Relaxed structures: ZrTi4Se10

In ZrTi4Se10, every Ti atom was replaced by V, Mo or W. Each began in the structure of ZrTi4Se10, and the atoms and the lattice relaxed within its symmetry.

ZrTi4Se10 (P-3m1), relaxed in r2SCAN+rVV10:
{"group": "P-3m1", "cell": {"a": 3.595, "c": 30.443}, "sites": [["Se", "2d", "1/3", "2/3", 0.1483], ["Se", "2d", "1/3", "2/3", 0.3464], ["Se", "2d", "1/3", "2/3", 0.5544], ["Se", "2d", "1/3", "2/3", 0.7523], ["Se", "2d", "1/3", "2/3", 0.9503], ["Ti", "2c", 0, 0, 0.099], ["Ti", "2c", 0, 0, 0.297], ["Zr", "1b", 0, 0, 0.5]]}

ZrV4Se10 (P-3m1), spin-polarized, relaxed in rVV10:
{"group": "P-3m1", "cell": {"a": 3.548, "c": 30.125}, "sites": [["Se", "2d", "1/3", "2/3", 0.1485], ["Se", "2d", "1/3", "2/3", 0.3454], ["Se", "2d", "1/3", "2/3", 0.5573], ["Se", "2d", "1/3", "2/3", 0.7549], ["Se", "2d", "1/3", "2/3", 0.9517], ["V", "2c", 0, 0, 0.0984], ["V", "2c", 0, 0, 0.2953], ["Zr", "1b", 0, 0, 0.5]]}

ZrMo4Se10 (P-3m1), unstable to distortion according to a learned potential, relaxed in rVV10:
{"group": "P-3m1", "cell": {"a": 3.473, "c": 31.487}, "sites": [["Mo", "2c", 0, 0, 0.0993], ["Mo", "2c", 0, 0, 0.298], ["Se", "2d", "1/3", "2/3", 0.1519], ["Se", "2d", "1/3", "2/3", 0.3505], ["Se", "2d", "1/3", "2/3", 0.5562], ["Se", "2d", "1/3", "2/3", 0.7546], ["Se", "2d", "1/3", "2/3", 0.9533], ["Zr", "1b", 0, 0, 0.5]]}

ZrW4Se10 (P-3m1), unstable to distortion according to a learned potential, relaxed in r2SCAN+rVV10:
{"group": "P-3m1", "cell": {"a": 3.433, "c": 31.461}, "sites": [["Se", "2d", "1/3", "2/3", 0.151], ["Se", "2d", "1/3", "2/3", 0.3504], ["Se", "2d", "1/3", "2/3", 0.5551], ["Se", "2d", "1/3", "2/3", 0.7522], ["Se", "2d", "1/3", "2/3", 0.9516], ["W", "2c", 0, 0, 0.0997], ["W", "2c", 0, 0, 0.2991], ["Zr", "1b", 0, 0, 0.5]]}

ZrW4Se10 (P-3m1), unstable to distortion according to a learned potential, relaxed in rVV10:
{"group": "P-3m1", "cell": {"a": 3.478, "c": 31.622}, "sites": [["Se", "2d", "1/3", "2/3", 0.1518], ["Se", "2d", "1/3", "2/3", 0.3509], ["Se", "2d", "1/3", "2/3", 0.5558], ["Se", "2d", "1/3", "2/3", 0.7535], ["Se", "2d", "1/3", "2/3", 0.9527], ["W", "2c", 0, 0, 0.0996], ["W", "2c", 0, 0, 0.2988], ["Zr", "1b", 0, 0, 0.5]]}

ZrW4Se10 (P-3m1), held on the lattice of ZrTi4Se10, relaxed in r2SCAN+rVV10:
{"group": "P-3m1", "cell": {"a": 3.596, "c": 30.449}, "sites": [["Se", "2d", "1/3", "2/3", 0.1492], ["Se", "2d", "1/3", "2/3", 0.3471], ["Se", "2d", "1/3", "2/3", 0.5544], ["Se", "2d", "1/3", "2/3", 0.7535], ["Se", "2d", "1/3", "2/3", 0.9514], ["W", "2c", 0, 0, 0.0989], ["W", "2c", 0, 0, 0.2968], ["Zr", "1b", 0, 0, 0.5]]}

ZrW4Se10 (P-3m1), held on the lattice of ZrTi4Se10, relaxed in rVV10:
{"group": "P-3m1", "cell": {"a": 3.63, "c": 30.357}, "sites": [["Se", "2d", "1/3", "2/3", 0.1507], ["Se", "2d", "1/3", "2/3", 0.3489], ["Se", "2d", "1/3", "2/3", 0.5556], ["Se", "2d", "1/3", "2/3", 0.7545], ["Se", "2d", "1/3", "2/3", 0.9526], ["W", "2c", 0, 0, 0.099], ["W", "2c", 0, 0, 0.2973], ["Zr", "1b", 0, 0, 0.5]]}
